Relaxed structures: GaAl4AsSb4

Biaxial strain was applied to GaAl4AsSb4 in the (0001) plane. Positive strain is tensile. Indices refer to the conventional cell of the ordered crystal (R3m). The atoms and the rest of the lattice relaxed, so that the only stress is the imposed one.

GaAl4AsSb4 (R3m), relaxed in PBEsol (our DFT code):
{"group": "R3m", "cell": {"a": 4.291, "c": 52.481}, "sites": [["Al", "3a", 0, 0, 0], ["Al", "3a", 0, 0, 0.1967], ["Al", "3a", 0, 0, 0.4017], ["Al", "3a", 0, 0, 0.5983], ["As", "3a", 0, 0, 0.1499], ["Ga", "3a", 0, 0, 0.803], ["Sb", "3a", 0, 0, 0.3509], ["Sb", "3a", 0, 0, 0.5477], ["Sb", "3a", 0, 0, 0.7524], ["Sb", "3a", 0, 0, 0.9493]]}

GaAl4AsSb4 (R3m), relaxed in TM (VASP):
{"group": "R3m", "cell": {"a": 4.28, "c": 52.369}, "sites": [["Al", "3a", 0, 0, 0], ["Al", "3a", 0, 0, 0.1966], ["Al", "3a", 0, 0, 0.4017], ["Al", "3a", 0, 0, 0.5983], ["As", "3a", 0, 0, 0.1498], ["Ga", "3a", 0, 0, 0.803], ["Sb", "3a", 0, 0, 0.351], ["Sb", "3a", 0, 0, 0.5477], ["Sb", "3a", 0, 0, 0.7525], ["Sb", "3a", 0, 0, 0.9493]]}

GaAl4AsSb4 (R3m), relaxed in HISS (our DFT code):
{"group": "R3m", "cell": {"a": 4.275, "c": 52.465}, "sites": [["Al", "3a", 0, 0, 0], ["Al", "3a", 0, 0, 0.4015], ["Al", "3a", 0, 0, 0.5985], ["Al", "3a", 0, 0, 0.803], ["As", "3a", 0, 0, 0.8499], ["Ga", "3a", 0, 0, 0.1974], ["Sb", "3a", 0, 0, 0.0506], ["Sb", "3a", 0, 0, 0.2477], ["Sb", "3a", 0, 0, 0.4522], ["Sb", "3a", 0, 0, 0.6491]]}

GaAl4AsSb4 (R3m), -3% biaxial strain in the (0001) plane, relaxed in PBEsol (our DFT code):
{"group": "R3m", "cell": {"a": 4.162, "c": 53.394}, "sites": [["Al", "3a", 0, 0, 0.0005], ["Al", "3a", 0, 0, 0.4022], ["Al", "3a", 0, 0, 0.5987], ["Al", "3a", 0, 0, 0.8039], ["As", "3a", 0, 0, 0.8499], ["Ga", "3a", 0, 0, 0.1973], ["Sb", "3a", 0, 0, 0.0502], ["Sb", "3a", 0, 0, 0.2469], ["Sb", "3a", 0, 0, 0.4518], ["Sb", "3a", 0, 0, 0.6485]]}

GaAl4AsSb4 (R3m), -3% biaxial strain in the (0001) plane, relaxed in r2SCAN (our DFT code):
{"group": "R3m", "cell": {"a": 4.175, "c": 53.456}, "sites": [["Al", "3a", 0, 0, 0.0005], ["Al", "3a", 0, 0, 0.4021], ["Al", "3a", 0, 0, 0.5988], ["Al", "3a", 0, 0, 0.8037], ["As", "3a", 0, 0, 0.8498], ["Ga", "3a", 0, 0, 0.1975], ["Sb", "3a", 0, 0, 0.0502], ["Sb", "3a", 0, 0, 0.247], ["Sb", "3a", 0, 0, 0.4518], ["Sb", "3a", 0, 0, 0.6486]]}

GaAl4AsSb4 (R3m), -3% biaxial strain in the (0001) plane, relaxed in HISS (our DFT code):
{"group": "R3m", "cell": {"a": 4.146, "c": 53.28}, "sites": [["Al", "3a", 0, 0, 0.0005], ["Al", "3a", 0, 0, 0.4021], ["Al", "3a", 0, 0, 0.5989], ["Al", "3a", 0, 0, 0.8037], ["As", "3a", 0, 0, 0.8497], ["Ga", "3a", 0, 0, 0.1976], ["Sb", "3a", 0, 0, 0.0502], ["Sb", "3a", 0, 0, 0.247], ["Sb", "3a", 0, 0, 0.4518], ["Sb", "3a", 0, 0, 0.6485]]}

GaAl4AsSb4 (R3m), -3% biaxial strain in the (0001) plane, relaxed in HSE06 (our DFT code):
{"group": "R3m", "cell": {"a": 4.167, "c": 53.502}, "sites": [["Al", "3a", 0, 0, 0.1964], ["Al", "3a", 0, 0, 0.4011], ["Al", "3a", 0, 0, 0.598], ["Al", "3a", 0, 0, 0.9995], ["As", "3a", 0, 0, 0.1504], ["Ga", "3a", 0, 0, 0.8024], ["Sb", "3a", 0, 0, 0.3514], ["Sb", "3a", 0, 0, 0.5483], ["Sb", "3a", 0, 0, 0.7528], ["Sb", "3a", 0, 0, 0.9498]]}

GaAl4AsSb4 (R3m), -1.5% biaxial strain in the (0001) plane, relaxed in PBEsol (our DFT code):
{"group": "R3m", "cell": {"a": 4.226, "c": 52.93}, "sites": [["Al", "3a", 0, 0, 0.1964], ["Al", "3a", 0, 0, 0.4015], ["Al", "3a", 0, 0, 0.5981], ["Al", "3a", 0, 0, 0.9998], ["As", "3a", 0, 0, 0.15], ["Ga", "3a", 0, 0, 0.8028], ["Sb", "3a", 0, 0, 0.3512], ["Sb", "3a", 0, 0, 0.5479], ["Sb", "3a", 0, 0, 0.7528], ["Sb", "3a", 0, 0, 0.9496]]}

GaAl4AsSb4 (R3m), -1.5% biaxial strain in the (0001) plane, relaxed in r2SCAN (our DFT code):
{"group": "R3m", "cell": {"a": 4.24, "c": 53.033}, "sites": [["Al", "3a", 0, 0, 0.0002], ["Al", "3a", 0, 0, 0.4018], ["Al", "3a", 0, 0, 0.5986], ["Al", "3a", 0, 0, 0.8034], ["As", "3a", 0, 0, 0.8498], ["Ga", "3a", 0, 0, 0.1973], ["Sb", "3a", 0, 0, 0.0505], ["Sb", "3a", 0, 0, 0.2474], ["Sb", "3a", 0, 0, 0.4521], ["Sb", "3a", 0, 0, 0.6489]]}

GaAl4AsSb4 (R3m), -1.5% biaxial strain in the (0001) plane, relaxed in HISS (our DFT code):
{"group": "R3m", "cell": {"a": 4.21, "c": 52.864}, "sites": [["Al", "3a", 0, 0, 0.0002], ["Al", "3a", 0, 0, 0.4018], ["Al", "3a", 0, 0, 0.5986], ["Al", "3a", 0, 0, 0.8034], ["As", "3a", 0, 0, 0.8498], ["Ga", "3a", 0, 0, 0.1975], ["Sb", "3a", 0, 0, 0.0504], ["Sb", "3a", 0, 0, 0.2474], ["Sb", "3a", 0, 0, 0.452], ["Sb", "3a", 0, 0, 0.6488]]}

GaAl4AsSb4 (R3m), -1.5% biaxial strain in the (0001) plane, relaxed in HSE06 (our DFT code):
{"group": "R3m", "cell": {"a": 4.231, "c": 53.081}, "sites": [["Al", "3a", 0, 0, 0.1967], ["Al", "3a", 0, 0, 0.4013], ["Al", "3a", 0, 0, 0.5982], ["Al", "3a", 0, 0, 0.9997], ["As", "3a", 0, 0, 0.1503], ["Ga", "3a", 0, 0, 0.8025], ["Sb", "3a", 0, 0, 0.3511], ["Sb", "3a", 0, 0, 0.5481], ["Sb", "3a", 0, 0, 0.7525], ["Sb", "3a", 0, 0, 0.9496]]}

GaAl4AsSb4 (R3m), +1.5% biaxial strain in the (0001) plane, relaxed in PBEsol (our DFT code):
{"group": "R3m", "cell": {"a": 4.355, "c": 52.013}, "sites": [["Al", "3a", 0, 0, 0.4014], ["Al", "3a", 0, 0, 0.5981], ["Al", "3a", 0, 0, 0.8029], ["Al", "3a", 0, 0, 0.9997], ["As", "3a", 0, 0, 0.8503], ["Ga", "3a", 0, 0, 0.1968], ["Sb", "3a", 0, 0, 0.051], ["Sb", "3a", 0, 0, 0.2479], ["Sb", "3a", 0, 0, 0.4525], ["Sb", "3a", 0, 0, 0.6494]]}

GaAl4AsSb4 (R3m), +1.5% biaxial strain in the (0001) plane, relaxed in r2SCAN (our DFT code):
{"group": "R3m", "cell": {"a": 4.369, "c": 52.224}, "sites": [["Al", "3a", 0, 0, 0.0002], ["Al", "3a", 0, 0, 0.1971], ["Al", "3a", 0, 0, 0.4019], ["Al", "3a", 0, 0, 0.5986], ["As", "3a", 0, 0, 0.1499], ["Ga", "3a", 0, 0, 0.803], ["Sb", "3a", 0, 0, 0.3506], ["Sb", "3a", 0, 0, 0.5475], ["Sb", "3a", 0, 0, 0.752], ["Sb", "3a", 0, 0, 0.9491]]}

GaAl4AsSb4 (R3m), +1.5% biaxial strain in the (0001) plane, relaxed in HISS (our DFT code):
{"group": "R3m", "cell": {"a": 4.339, "c": 52.119}, "sites": [["Al", "3a", 0, 0, 0.0002], ["Al", "3a", 0, 0, 0.1972], ["Al", "3a", 0, 0, 0.4017], ["Al", "3a", 0, 0, 0.5987], ["As", "3a", 0, 0, 0.1501], ["Ga", "3a", 0, 0, 0.8027], ["Sb", "3a", 0, 0, 0.3507], ["Sb", "3a", 0, 0, 0.5476], ["Sb", "3a", 0, 0, 0.752], ["Sb", "3a", 0, 0, 0.9492]]}

GaAl4AsSb4 (R3m), +1.5% biaxial strain in the (0001) plane, relaxed in HSE06 (our DFT code):
{"group": "R3m", "cell": {"a": 4.36, "c": 52.327}, "sites": [["Al", "3a", 0, 0, 0.0001], ["Al", "3a", 0, 0, 0.1973], ["Al", "3a", 0, 0, 0.4016], ["Al", "3a", 0, 0, 0.5987], ["As", "3a", 0, 0, 0.1502], ["Ga", "3a", 0, 0, 0.8027], ["Sb", "3a", 0, 0, 0.3506], ["Sb", "3a", 0, 0, 0.5477], ["Sb", "3a", 0, 0, 0.7519], ["Sb", "3a", 0, 0, 0.9492]]}

GaAl4AsSb4 (R3m), +3% biaxial strain in the (0001) plane, relaxed in PBEsol (our DFT code):
{"group": "R3m", "cell": {"a": 4.42, "c": 51.612}, "sites": [["Al", "3a", 0, 0, 0.4011], ["Al", "3a", 0, 0, 0.5979], ["Al", "3a", 0, 0, 0.8027], ["Al", "3a", 0, 0, 0.9995], ["As", "3a", 0, 0, 0.8504], ["Ga", "3a", 0, 0, 0.1967], ["Sb", "3a", 0, 0, 0.0512], ["Sb", "3a", 0, 0, 0.2482], ["Sb", "3a", 0, 0, 0.4528], ["Sb", "3a", 0, 0, 0.6496]]}

GaAl4AsSb4 (R3m), +3% biaxial strain in the (0001) plane, relaxed in r2SCAN (our DFT code):
{"group": "R3m", "cell": {"a": 4.433, "c": 51.852}, "sites": [["Al", "3a", 0, 0, 0.0004], ["Al", "3a", 0, 0, 0.1973], ["Al", "3a", 0, 0, 0.4021], ["Al", "3a", 0, 0, 0.5989], ["As", "3a", 0, 0, 0.1498], ["Ga", "3a", 0, 0, 0.8032], ["Sb", "3a", 0, 0, 0.3504], ["Sb", "3a", 0, 0, 0.5473], ["Sb", "3a", 0, 0, 0.7518], ["Sb", "3a", 0, 0, 0.9488]]}

GaAl4AsSb4 (R3m), +3% biaxial strain in the (0001) plane, relaxed in HISS (our DFT code):
{"group": "R3m", "cell": {"a": 4.403, "c": 51.778}, "sites": [["Al", "3a", 0, 0, 0.4011], ["Al", "3a", 0, 0, 0.5981], ["Al", "3a", 0, 0, 0.8026], ["Al", "3a", 0, 0, 0.9996], ["As", "3a", 0, 0, 0.85], ["Ga", "3a", 0, 0, 0.1972], ["Sb", "3a", 0, 0, 0.051], ["Sb", "3a", 0, 0, 0.2482], ["Sb", "3a", 0, 0, 0.4525], ["Sb", "3a", 0, 0, 0.6495]]}

GaAl4AsSb4 (R3m), +3% biaxial strain in the (0001) plane, relaxed in HSE06 (our DFT code):
{"group": "R3m", "cell": {"a": 4.424, "c": 51.957}, "sites": [["Al", "3a", 0, 0, 0.0004], ["Al", "3a", 0, 0, 0.1975], ["Al", "3a", 0, 0, 0.4018], ["Al", "3a", 0, 0, 0.5989], ["As", "3a", 0, 0, 0.15], ["Ga", "3a", 0, 0, 0.8029], ["Sb", "3a", 0, 0, 0.3504], ["Sb", "3a", 0, 0, 0.5475], ["Sb", "3a", 0, 0, 0.7516], ["Sb", "3a", 0, 0, 0.949]]}

GaAl4AsSb4 (R3m), +3% biaxial strain in the (0001) plane, other dimensions held, relaxed in PBEsol (our DFT code):
{"group": "R3m", "cell": {"a": 4.42, "c": 52.481}, "sites": [["Al", "3a", 0, 0, 0.4013], ["Al", "3a", 0, 0, 0.5981], ["Al", "3a", 0, 0, 0.8028], ["Al", "3a", 0, 0, 0.9997], ["As", "3a", 0, 0, 0.8501], ["Ga", "3a", 0, 0, 0.1969], ["Sb", "3a", 0, 0, 0.051], ["Sb", "3a", 0, 0, 0.248], ["Sb", "3a", 0, 0, 0.4526], ["Sb", "3a", 0, 0, 0.6495]]}

GaAl4AsSb4 (R3m), +3% biaxial strain in the (0001) plane, other dimensions held, relaxed in r2SCAN (our DFT code):
{"group": "R3m", "cell": {"a": 4.433, "c": 52.624}, "sites": [["Al", "3a", 0, 0, 0.0003], ["Al", "3a", 0, 0, 0.1972], ["Al", "3a", 0, 0, 0.4019], ["Al", "3a", 0, 0, 0.5987], ["As", "3a", 0, 0, 0.15], ["Ga", "3a", 0, 0, 0.803], ["Sb", "3a", 0, 0, 0.3505], ["Sb", "3a", 0, 0, 0.5475], ["Sb", "3a", 0, 0, 0.7519], ["Sb", "3a", 0, 0, 0.949]]}

GaAl4AsSb4 (R3m), +3% biaxial strain in the (0001) plane, other dimensions held, relaxed in TM (VASP):
{"group": "R3m", "cell": {"a": 4.41, "c": 52.323}, "sites": [["Al", "3a", 0, 0, 0.0004], ["Al", "3a", 0, 0, 0.1971], ["Al", "3a", 0, 0, 0.402], ["Al", "3a", 0, 0, 0.5987], ["As", "3a", 0, 0, 0.1498], ["Ga", "3a", 0, 0, 0.8031], ["Sb", "3a", 0, 0, 0.3506], ["Sb", "3a", 0, 0, 0.5474], ["Sb", "3a", 0, 0, 0.752], ["Sb", "3a", 0, 0, 0.949]]}

GaAl4AsSb4 (R3m), +3% biaxial strain in the (0001) plane, other dimensions held, relaxed in HISS (our DFT code):
{"group": "R3m", "cell": {"a": 4.403, "c": 52.471}, "sites": [["Al", "3a", 0, 0, 0.4013], ["Al", "3a", 0, 0, 0.5983], ["Al", "3a", 0, 0, 0.8027], ["Al", "3a", 0, 0, 0.9998], ["As", "3a", 0, 0, 0.8498], ["Ga", "3a", 0, 0, 0.1974], ["Sb", "3a", 0, 0, 0.0509], ["Sb", "3a", 0, 0, 0.2481], ["Sb", "3a", 0, 0, 0.4524], ["Sb", "3a", 0, 0, 0.6494]]}

GaAl4AsSb4 (R3m), +3% biaxial strain in the (0001) plane, other dimensions held, relaxed in HSE06 (our DFT code):
{"group": "R3m", "cell": {"a": 4.424, "c": 52.678}, "sites": [["Al", "3a", 0, 0, 0.0002], ["Al", "3a", 0, 0, 0.1974], ["Al", "3a", 0, 0, 0.4016], ["Al", "3a", 0, 0, 0.5988], ["As", "3a", 0, 0, 0.1502], ["Ga", "3a", 0, 0, 0.8027], ["Sb", "3a", 0, 0, 0.3505], ["Sb", "3a", 0, 0, 0.5477], ["Sb", "3a", 0, 0, 0.7518], ["Sb", "3a", 0, 0, 0.9491]]}
